Crystal record: HfZrGe2O8 (C222)

This crystal was built from ZrTiO4 (I-4m2; itself made from TiO2 by substitution) by replacing 50% of the Zr by Hf in an ordered pattern, then replacing Ti by Ge.

The geometry is from PBE (VASP, 520 eV cutoff) under symmetry constraints. Values from the machine-learned potential SevenNet-l3i5 follow a separate relaxation.

Computing times, on virtual CPUs of a shared server
Method | k-points | One run
PBE (VASP) | 7×6×7 | 4.6 min on 2 CPUs
SevenNet-l3i5 | n/a | under 1 s on 1 CPU
One run is the wall time to compute the 12-atom cell from scratch, at fixed geometry with those k-points, plus any analysis of its bands, orbitals and charges, which differs between methods.

data_HfZrGe2O8
_symmetry_space_group_name_H-M 'C222'
_symmetry_Int_Tables_number 21
_cell_length_a 5.454
_cell_length_b 10.268
_cell_length_c 5.453
_cell_angle_alpha 90
_cell_angle_beta 90
_cell_angle_gamma 90
loop_
_atom_site_label
_atom_site_fract_x
_atom_site_fract_y
_atom_site_fract_z
O1 0 0.2106 0.5
O2 0 0.288 0
O3 0.2492 0.0639 0.7485
Ge1 0.25 0.25 0.7493
Hf1 0 0 0.5
Zr1 0 0.5 0

Hf has 6 O at 2.03 to 2.16 Å; Zr has 6 O at 2.04 to 2.18 Å; Ge has 6 O at 1.91 to 1.97 Å.

At 0 K, SevenNet-l3i5 finds no imaginary vibration in a supercell of 48 atoms.

Property | Method and value
Band gap (eV) | PBE gives 2.79
Formation energy (eV/atom) | PBE gives −2.474, SevenNet-l3i5 gives −2.414
Volume per atom (Å³) | PBE gives 12.72, SevenNet-l3i5 gives 12.82
Bulk modulus (GPa) | SevenNet-l3i5 gives 164

In PBE the gap is nearly direct; the valence edge is mainly O p; the conduction edge is mainly Ge s, O p and O s.